Relaxed structures: AgInGeS4

In AgInGeS4, one S atom in 20 was replaced by P, Cl or Se. All runs used one cell of 35 atoms, in which the atoms and the lattice relaxed.

AgInGeS4 (I-4), relaxed in HSE06:
{"group": "I-4", "cell": {"a": 5.949, "c": 9.968}, "sites": [["Ag", "2a", 0, 0, 0], ["Ge", "2c", 0, 0.5, 0.25], ["In", "2b", 0, 0, 0.5], ["S", "8g", 0.2223, 0.7351, 0.3611]]}

P substituting for S in AgInGeS4 (I-4), 1 in 20, spin-polarized, relaxed in HSE06:
35
Lattice="-0.0426 -0.0077 9.9947 -8.9664 2.9986 5.032 -2.933 -8.9209 -4.9781" pbc="T T T"
S -4.555 -7.582 -1.354
Ag -5.943 -5.896 0.003
In -2.94 -2.99 0.024
S -7.582 -7.3 1.378
S -10.249 -4.529 1.412
S -4.299 -4.523 1.415
S -1.639 -1.385 1.411
Ge -8.934 -5.941 2.521
Ge -2.985 -5.933 2.521
Ge -2.989 0.005 2.506
S -4.383 -7.255 3.631
S -7.535 -4.608 3.637
S -1.591 -4.608 3.634
S -4.393 -1.321 3.603
S -7.559 1.342 3.64
S -10.339 -1.31 3.67
In -5.965 -5.938 5.011
Ag -3.001 -2.963 5.026
In -5.952 0.019 4.992
In -0.051 -0.017 4.992
Ag -8.948 -2.992 5.05
S -4.657 -4.367 6.414
S -10.643 -4.33 6.439
S -7.277 -1.552 6.391
S -1.383 -1.564 6.439
Ge -5.977 -2.96 7.515
S -7.396 -4.265 8.616
S -4.562 -1.667 8.638
P -7.32 1.595 8.777
In -8.979 -2.96 10.018
Ag -5.996 -0.056 10.008
Ag -0.049 -0.007 9.973
S -7.683 -1.396 11.444
S -4.354 1.378 11.36
Ge -9.011 0.019 12.534

P substituting for S in AgInGeS4 (I-4), 1 in 20, spin-polarized, relaxed in PBEsol:
35
Lattice="-0.0537 -0.0003 10.0122 -8.7057 2.906 5.0542 -2.8494 -8.6678 -4.9897" pbc="T T T"
S -4.393 -7.273 -1.378
Ag -5.775 -5.736 0.018
In -2.845 -2.91 0.04
S -7.279 -7.122 1.428
S -4.269 -4.36 1.449
S -10.047 -4.378 1.47
S -1.496 -1.368 1.452
Ge -2.906 -5.768 2.52
Ge -2.897 0.015 2.519
Ge -8.709 -5.809 2.564
S -4.294 -7.138 3.608
S -7.306 -4.395 3.615
S -1.527 -4.39 3.614
S -4.301 -1.36 3.581
S -7.308 1.393 3.622
S -10.065 -1.361 3.661
In -5.786 -5.748 5.011
Ag -2.913 -2.864 5.028
In -5.778 0.025 5.018
Ag -8.683 -2.915 5.063
S -7.163 -1.476 6.436
S -4.435 -4.255 6.454
S -10.252 -4.237 6.476
S -1.444 -1.46 6.472
Ge -5.814 -2.874 7.538
S -7.22 -4.235 8.609
S -4.408 -1.531 8.643
P -7.195 1.385 8.707
In -8.739 -2.897 10.049
In -8.724 2.867 10.026
Ag -5.822 -0.052 10.072
S -4.321 1.399 11.409
S -7.405 -1.374 11.487
Ge -8.775 0.037 12.565
Ag -8.756 2.901 15.05

P substituting for S in AgInGeS4 (I-4), 1 in 20, spin-polarized, relaxed in r2SCAN:
35
Lattice="-0.0497 -0.0034 9.9554 -8.9116 2.9828 5.0201 -2.9105 -8.8706 -4.9602" pbc="T T T"
S -4.52 -7.508 -1.357
Ag -5.906 -5.861 0.008
In -2.915 -2.976 0.03
S -7.504 -7.264 1.394
S -10.214 -4.496 1.429
S -4.301 -4.487 1.424
S -1.598 -1.381 1.421
Ge -8.887 -5.915 2.527
Ge -2.968 -5.898 2.511
Ge -2.97 0.007 2.499
S -4.363 -7.239 3.609
S -7.481 -4.55 3.61
S -1.575 -4.552 3.609
S -4.377 -1.338 3.576
S -7.499 1.366 3.616
S -10.278 -1.327 3.653
In -5.923 -5.893 4.99
Ag -8.892 -2.984 5.032
Ag -2.981 -2.94 5.005
In -5.913 0.023 4.981
In -0.042 -0.021 4.961
S -10.552 -4.307 6.43
S -4.598 -4.342 6.406
S -7.263 -1.537 6.376
S -1.408 -1.535 6.427
Ge -5.945 -2.941 7.49
S -7.364 -4.268 8.572
S -4.534 -1.627 8.606
P -7.306 1.539 8.715
In -8.929 -2.946 9.985
Ag -5.97 -0.038 9.98
S -4.362 1.39 11.326
S -7.618 -1.388 11.413
Ge -8.965 0.031 12.49
Ag -8.962 2.973 14.953

Cl substituting for S in AgInGeS4 (I-4), 1 in 20, spin-polarized, relaxed in HSE06:
35
Lattice="-0.0813 -0.025 10.0751 -9.0141 2.9022 5.1002 -2.9924 -8.8571 -4.9932" pbc="T T T"
S -4.587 -7.564 -1.359
Ag -6.002 -5.869 -0.036
In -3 -2.963 0.012
Ag -11.96 -5.942 0.141
S -7.558 -7.354 1.356
S -10.248 -4.564 1.431
S -4.356 -4.512 1.397
S -1.675 -1.364 1.365
Ge -3.036 -5.89 2.533
Ge -3.004 0.002 2.499
Ge -8.854 -5.937 2.562
S -7.448 -4.521 3.629
S -1.629 -4.545 3.597
S -4.411 -1.334 3.584
S -4.403 -7.209 3.687
S -7.627 1.267 3.681
S -10.421 -1.411 3.784
In -5.973 -0.026 5.014
In -5.994 -5.893 5.066
Ag -9.003 -3.127 5.111
Ag -3.073 -2.993 5.054
In -0.298 -0.039 5.255
S -7.332 -1.576 6.409
S -7.369 -7.455 6.454
S -10.769 -4.423 6.505
S -4.691 -4.361 6.52
S -1.575 -1.607 6.644
Ge -6.051 -2.953 7.581
S -7.485 -4.262 8.666
S -4.677 -1.642 8.734
Cl -7.917 1.361 9.048
In -9.095 -2.999 10.086
Ag -6.006 -0.227 10.364
S -7.832 -1.47 11.579
Ge -9.149 -0.097 12.724

Cl substituting for S in AgInGeS4 (I-4), 1 in 20, spin-polarized, relaxed in PBEsol:
35
Lattice="-0.0559 -0.0143 10.1228 -8.7077 2.8151 5.1068 -2.9136 -8.6054 -5.0328" pbc="T T T"
S -4.402 -7.264 -1.425
Ag -5.8 -5.724 -0.035
In -2.911 -2.867 -0.003
Ag -11.564 -5.771 0.085
S -7.248 -7.171 1.376
S -4.309 -4.346 1.416
S -1.529 -1.348 1.38
S -10.034 -4.402 1.466
Ge -2.933 -5.708 2.532
Ge -2.902 0.001 2.504
Ge -8.605 -5.78 2.595
S -7.184 -4.301 3.609
S -1.538 -4.322 3.581
S -4.287 -1.383 3.577
S -7.337 1.31 3.641
S -4.29 -7.083 3.65
S -10.113 -1.457 3.737
In -5.773 -0.024 5.037
In -5.8 -5.716 5.071
Ag -8.692 -3.016 5.113
Ag -2.958 -2.902 5.067
In -0.268 -0.01 5.267
S -7.218 -7.202 6.497
S -10.306 -4.312 6.523
S -7.186 -1.498 6.461
S -4.445 -4.262 6.553
S -1.584 -1.533 6.664
Ge -5.851 -2.871 7.601
S -7.255 -4.234 8.677
S -4.48 -1.499 8.713
Cl -7.627 1.241 9.046
In -8.793 -2.92 10.126
Ag -5.755 -0.238 10.386
S -7.459 -1.477 11.643
Ge -8.815 -0.093 12.75

Cl substituting for S in AgInGeS4 (I-4), 1 in 20, spin-polarized, relaxed in r2SCAN:
35
Lattice="-0.0694 -0.019 10.0362 -8.9395 2.8698 5.0722 -2.9905 -8.8 -4.9826" pbc="T T T"
S -4.558 -7.49 -1.389
Ag -5.966 -5.849 -0.037
In -2.993 -2.942 0
Ag -11.867 -5.922 0.137
S -7.501 -7.312 1.366
S -4.36 -4.482 1.393
S -1.646 -1.361 1.356
S -10.216 -4.537 1.453
Ge -3.014 -5.858 2.509
Ge -2.988 0.004 2.479
Ge -8.795 -5.895 2.58
S -7.364 -4.451 3.585
S -1.608 -4.493 3.558
S -4.386 -1.349 3.561
S -7.556 1.28 3.636
S -4.374 -7.194 3.655
S -10.346 -1.442 3.753
In -5.943 -5.85 5.039
Ag -3.038 -2.973 5.023
In -5.932 -0.023 5
Ag -8.924 -3.128 5.088
In -0.284 -0.041 5.216
S -7.358 -7.385 6.423
S -7.316 -1.558 6.391
S -10.656 -4.423 6.457
S -4.625 -4.334 6.5
S -1.586 -1.584 6.621
Ge -6.012 -2.934 7.546
S -7.438 -4.27 8.616
S -4.641 -1.597 8.677
Cl -7.885 1.269 8.964
In -9.029 -2.992 10.049
Ag -5.958 -0.206 10.308
S -7.735 -1.479 11.536
Ge -9.068 -0.103 12.664

Se substituting for S in AgInGeS4 (I-4), 1 in 20, relaxed in HSE06:
35
Lattice="-0.0177 -0.0121 9.9933 -8.9656 2.9812 5.0084 -2.9648 -8.9197 -4.9811" pbc="T T T"
S -4.557 -7.593 -1.352
Ag -5.955 -5.911 -0.004
In -2.978 -2.973 0.007
S -7.595 -7.333 1.372
S -10.25 -4.538 1.387
S -4.303 -4.539 1.405
S -1.666 -1.377 1.379
Ge -8.928 -5.948 2.485
Ge -2.984 -5.937 2.516
Ge -2.983 0.01 2.508
S -4.379 -7.262 3.627
S -7.554 -4.634 3.632
S -1.582 -4.614 3.62
S -10.361 -1.321 3.645
S -4.381 -1.322 3.607
S -7.563 1.325 3.63
Ag -2.979 -8.921 5.011
In -5.969 -5.953 5.011
Ag -8.971 -2.993 5.018
Ag -2.993 -2.973 5.015
In -5.962 0.001 4.986
In -0.045 -0.009 5.039
S -10.631 -4.364 6.423
S -4.646 -4.377 6.399
S -7.281 -1.586 6.367
S -1.363 -1.584 6.437
Ge -5.97 -2.974 7.499
Se -7.475 1.526 8.547
S -7.381 -4.283 8.607
S -4.575 -1.66 8.62
In -8.961 -2.965 9.996
Ag -5.945 -0.039 10.065
S -7.66 -1.403 11.418
S -4.323 1.404 11.402
Ge -8.988 -0.007 12.524

Se substituting for S in AgInGeS4 (I-4), 1 in 20, relaxed in PBEsol:
35
Lattice="-0.0154 -0.0108 10.0394 -8.7029 2.898 5.0302 -2.8759 -8.6601 -5.0055" pbc="T T T"
S -4.389 -7.281 -1.388
Ag -5.778 -5.739 -0.002
In -2.891 -2.886 0.004
S -7.286 -7.145 1.407
S -10.037 -4.373 1.42
S -4.263 -4.374 1.437
S -1.53 -1.362 1.408
Ge -8.67 -5.773 2.499
Ge -2.892 -5.76 2.527
Ge -2.893 0.014 2.518
S -4.276 -7.135 3.615
S -7.304 -4.409 3.621
S -1.501 -4.389 3.611
S -10.087 -1.368 3.631
S -4.276 -1.368 3.6
S -7.313 1.377 3.618
Ag -2.888 -8.658 5.027
In -5.793 -5.779 5.032
Ag -8.708 -2.904 5.037
Ag -2.898 -2.883 5.036
In -5.786 0.003 5.008
In -0.043 -0.006 5.062
S -4.42 -4.277 6.449
S -7.153 -1.511 6.421
S -10.229 -4.26 6.478
S -1.408 -1.507 6.494
Ge -5.792 -2.888 7.531
S -7.19 -4.245 8.621
S -4.409 -1.523 8.63
Se -7.294 1.394 8.562
In -8.694 -2.875 10.042
Ag -5.766 -0.043 10.107
S -7.344 -1.393 11.5
S -4.284 1.394 11.48
Ge -8.722 -0.004 12.579

Se substituting for S in AgInGeS4 (I-4), 1 in 20, relaxed in r2SCAN:
35
Lattice="-0.0161 -0.0092 9.969 -8.9094 2.9654 4.9958 -2.9457 -8.865 -4.9719" pbc="T T T"
S -4.517 -7.517 -1.364
Ag -5.915 -5.874 -0.007
In -2.963 -2.953 0.003
S -7.521 -7.293 1.377
S -10.213 -4.5 1.393
S -4.304 -4.5 1.411
S -1.632 -1.371 1.38
Ge -8.872 -5.909 2.478
Ge -2.964 -5.896 2.508
Ge -2.962 0.013 2.501
S -4.358 -7.24 3.605
S -7.497 -4.574 3.606
S -1.561 -4.553 3.597
S -10.305 -1.338 3.624
S -4.358 -1.339 3.587
S -7.509 1.347 3.608
Ag -2.957 -8.862 4.993
In -5.931 -5.912 4.996
Ag -8.917 -2.978 5.001
Ag -2.97 -2.952 5.001
In -5.924 0.003 4.972
In -0.043 -0.007 5.028
S -4.587 -4.356 6.392
S -10.536 -4.34 6.419
S -7.263 -1.572 6.354
S -1.382 -1.563 6.435
Ge -5.932 -2.954 7.477
Se -7.433 1.493 8.523
S -7.341 -4.281 8.574
S -4.539 -1.618 8.583
In -8.903 -2.941 9.969
Ag -5.899 -0.044 10.047
S -7.584 -1.4 11.403
S -4.323 1.41 11.389
Ge -8.931 -0.003 12.493
